PbPF (P3m1)

PbPF was derived from SnPF (P3m1; itself made from SnS2 by substitution) by replacing Sn by Pb.

Structure relaxed by PBE+D3(BJ) in the program VASP.

Computing times, on virtual CPUs of a shared server
Method | k-points | One run
PBE+D3(BJ) (VASP) | 11×11×8 | 3.1 min on 1 CPU
One run is the wall time to compute the 3-atom cell from scratch, at fixed geometry with those k-points, plus any analysis of its bands, orbitals and charges, which differs between methods.

The cell's proportions changed by 72% as it relaxed. A machine-learned potential finds that this structure, once disturbed, distorts and gains at least 506 meV per atom. The density of states is a broadened average over interpolated bands, and can be 20% or more from the value at the Fermi level itself. The formation energy's elemental references include orthorhombic P. The Fermi velocity is from interpolated bands, which at times puts it 10 to 20% too low.

data_PbPF
_symmetry_space_group_name_H-M 'P3m1'
_symmetry_Int_Tables_number 156
_cell_length_a 4.416
_cell_length_b 4.416
_cell_length_c 3.18
_cell_angle_alpha 90
_cell_angle_beta 90
_cell_angle_gamma 120
loop_
_atom_site_label
_atom_site_fract_x
_atom_site_fract_y
_atom_site_fract_z
F1 0.6667 0.3333 0.7809
P1 0.3333 0.6667 0.3338
Pb1 0 0 0.8853

Property | PBE+D3(BJ)
Formation energy (eV/atom) | −0.471
Volume per atom (Å³) | 17.90
Density of states at E_F (states/eV per atom) | 0.60
Mean Fermi velocity (10⁵ m/s) | 4.8

It has no band gap in PBE+D3(BJ), and the states at the Fermi level are mainly P p. With 14×14×10 k-points in place of 11×11×8, PBE+D3(BJ) gives a density of states at E_F of 0.65 states/eV per atom.